VMoCo2Ni2 (C2)

This crystal was modelled from VMoNi4 (C2/m; itself made from VNi2 by substitution) by replacing 50% of the Ni by Co in an ordered pattern.

Method
VASP relaxed the cell in PBE, with PBE PAW potentials (V_sv, Co, Ni, Mo_sv), a 500 eV cutoff, Gaussian smearing of 0.1 eV. A copy was also relaxed with the machine-learned potential PET-OMat-S.

Computing times, on virtual CPUs of a shared server
Method | k-points | One run
PBE (VASP) | 10×10×9 | not given
TPSS (Quantum ESPRESSO) | 10×10×9 | 8.8 min on 16 CPUs
PET-OMat-S | n/a | under 1 s on 1 CPU
One run is the wall time to compute the 6-atom cell from scratch, at fixed geometry with those k-points, plus any analysis of its bands, orbitals and charges, which differs between methods.

The density of states is a broadened average over interpolated bands, and can be 20% or more from the value at the Fermi level itself. The properties listed below are for a state with no moment on Co or Ni.

Properties
Property | PBE | PET-OMat-S
Formation energy (eV/atom) | −0.087 | −0.077
Volume per atom (Å³) | 11.79 | 11.77
Bulk modulus (GPa) | n/a | 220
Density of states within 0.4 eV of E_F (states/eV per atom) | 1.18 | n/a

It has no band gap in PBE, and the states at the Fermi level are mainly Co d and Ni d.

Stability
At 0 K, PET-OMat-S finds no imaginary vibration in a supercell of 48 atoms.

Structure
data_VMoCo2Ni2
_symmetry_space_group_name_H-M 'C2'
_symmetry_Int_Tables_number 5
_cell_length_a 4.415
_cell_length_b 7.687
_cell_length_c 4.411
_cell_angle_alpha 90
_cell_angle_beta 109.06
_cell_angle_gamma 90
loop_
_atom_site_label
_atom_site_fract_x
_atom_site_fract_y
_atom_site_fract_z
V1 0 0.998 0
Co1 0 0.3308 0
Ni1 0 0.6725 0
Co2 0 0.8318 0.5
Ni2 0 0.1689 0.5
Mo1 0 0.4981 0.5